Orthorhombic Ni2ZnGa from first principles

The starting structure is that of NiZn (Pm-3m), with 1/2 of the Zn replaced by Ga in one ordered arrangement.

We optimised the atoms and lattice with plane-wave PBE in VASP, keeping the symmetry.

Computing times, on virtual CPUs of a shared server
Method | k-points | One run
PBE (VASP) | 11×5×4 | 2.8 min on 6 CPUs
One run is the wall time to compute the 12-atom cell from scratch, at fixed geometry with those k-points, plus any analysis of its bands, orbitals and charges, which differs between methods.

The density of states is a broadened average over interpolated bands, and can be 20% or more from the value at the Fermi level itself. The properties listed below are for a state with no moment on Ni. The k-mesh alone can make changes of about 3% in the density of states, so its trend here is hardly resolved.

The crystal is orthorhombic (Pmm2). Its primitive cell in JSON:
{"lattice_angstrom": [[0.0, 0.0, -2.8335], [0.0, 5.973, 0.0], [8.702, 0.0, 0.0]], "species": ["Ni", "Ni", "Ni", "Ni", "Ni", "Ni", "Zn", "Zn", "Zn", "Ga", "Ga", "Ga"], "fractional": [[0.0, 0.7447, 0.0019], [0.0, 0.7407, 0.3359], [0.0, 0.7577, 0.6622], [0.0, 0.2553, 0.0019], [0.0, 0.2593, 0.3359], [0.0, 0.2423, 0.6622], [0.5, 0.0, 0.1662], [0.5, 0.0, 0.8383], [0.5, 0.5, 0.83], [0.5, 0.0, 0.495], [0.5, 0.5, 0.1638], [0.5, 0.5, 0.5067]]}

Method | Formation energy (eV/atom) | Volume per atom (Å³) | Density of states within 0.4 eV of E_F (states/eV per atom)
PBE | −0.318 | 12.27 | 0.52

It has no band gap in PBE, and the states at the Fermi level are mainly Ni d. The machine-learned potential PET-OMat-S has no result, as it relaxes the parent to another structure.